Relaxed structures: Mg2ZnO3

Films of Mg2ZnO3 with (001) faces were cut to different thicknesses. Each has the bulk's composition, and bare surfaces. Indices refer to the conventional cell of the ordered crystal (Immm). On the cubic axes of the simpler crystal in which Mg and Zn aren't told apart, (001) is of the type {110}. The in-plane lattice was held at the bulk's, and all atoms relaxed.

The (001) surface of Mg2ZnO3 (Immm), 4.5 Å film, relaxed in PBEsol (VASP):
6
Lattice="4.2288 0 0 0 2.9964 0 0 0 16.0633" pbc="T T F"
O 2.114 0 6.54
Mg 0 0 6.654
O 0 1.498 8.032
Zn 2.114 1.498 8.032
Mg 0 0 9.41
O 2.114 0 9.524

The (001) surface of Mg2ZnO3 (Immm), 9.0 Å film, relaxed in PBEsol (VASP):
12
Lattice="4.2288 0 0 0 2.9964 0 0 0 20.5483" pbc="T T F"
O 2.114 0 6.536
Mg 0 0 6.694
Zn 2.114 1.498 7.932
O 0 1.498 8.011
Mg 0 0 9.565
O 2.114 0 9.567
O 0 1.498 10.982
Mg 2.114 1.498 10.984
O 2.114 0 12.537
Zn 0 0 12.616
Mg 2.114 1.498 13.854
O 0 1.498 14.013

The (001) surface of Mg2ZnO3 (Immm), 13.5 Å film, relaxed in PBEsol (VASP):
18
Lattice="4.2288 0 0 0 2.9964 0 0 0 25.0332" pbc="T T F"
O 2.114 0 6.535
Mg 0 0 6.688
Zn 2.114 1.498 7.937
O 0 1.498 8.009
Mg 0 0 9.547
O 2.114 0 9.565
O 0 1.498 10.983
Mg 2.114 1.498 11.019
Zn 0 0 12.517
O 2.114 0 12.517
O 0 1.498 14.05
Mg 2.114 1.498 14.014
Mg 0 0 15.487
O 2.114 0 15.468
O 0 1.498 17.025
Zn 2.114 1.498 17.096
Mg 0 0 18.345
O 2.114 0 18.499

The (001) surface of Mg2ZnO3 (Immm), 17.9 Å film, relaxed in PBEsol (VASP):
24
Lattice="4.2288 0 0 0 2.9964 0 0 0 29.5182" pbc="T T F"
O 2.114 0 6.535
Mg 0 0 6.688
Zn 2.114 1.498 7.937
O 0 1.498 8.009
Mg 0 0 9.548
O 2.114 0 9.565
O 0 1.498 10.983
Mg 2.114 1.498 11.015
Zn 0 0 12.522
O 2.114 0 12.516
O 0 1.498 14.049
Mg 2.114 1.498 13.997
Mg 0 0 15.521
O 2.114 0 15.47
O 0 1.498 17.003
Zn 2.114 1.498 16.996
Mg 0 0 18.503
O 2.114 0 18.535
O 0 1.498 19.953
Mg 2.114 1.498 19.971
O 2.114 0 21.509
Zn 0 0 21.581
Mg 2.114 1.498 22.83
O 0 1.498 22.983
